Trigonal CdGePAs from first principles

The starting structure is that of InAs (F-43m), with In replaced by equal parts of Cd and Ge and half of the As replaced by P in one ordered arrangement.

How was it computed?
We optimised the atoms and lattice with plane-wave PBEsol in VASP, keeping the symmetry. For comparison we relaxed it with the machine-learned potential SevenNet-l3i5.

Computing times, on virtual CPUs of a shared server
Method | k-points | One run
PBEsol (VASP) | 12×12×12 | 2.9 min on 2 CPUs
SevenNet-l3i5 | n/a | under 1 s on 1 CPU
One run is the wall time to compute the 4-atom cell from scratch, at fixed geometry with those k-points, plus any analysis of its bands, orbitals and charges, which differs between methods.

The density of states is a broadened average over interpolated bands, and can be 20% or more from the value at the Fermi level itself. The formation energy's elemental references include orthorhombic P. The Fermi velocity is from interpolated bands, which at times puts it 10 to 20% too low.

Where are the atoms?
The crystal is trigonal (R3m). Its primitive cell in POSCAR format:
CdGePAs
1.0
-4.1016 0 0
2.0508 -3.5521 0
2.0508 1.184 6.6441
P Ge As Cd
1 1 1 1
Direct
0.0041 0.502 0.5061
0.231 0.6155 0.8465
0.9973 0.9986 0.9959
0.2676 0.1338 0.4015

What is known of its stability?
At 0 K, SevenNet-l3i5 finds no imaginary vibration in a supercell of 16 atoms.

What does the calculation predict?
Property | Method and value
Formation energy (eV/atom) | PBEsol gives 0.015, SevenNet-l3i5 gives −0.034
Volume per atom (Å³) | PBEsol gives 24.20, SevenNet-l3i5 gives 25.66
Bulk modulus (GPa) | SevenNet-l3i5 gives 46
Density of states at E_F (states/eV per atom) | PBEsol gives 0.20
Mean Fermi velocity (10⁵ m/s) | PBEsol gives 3.8

It has no band gap in PBEsol.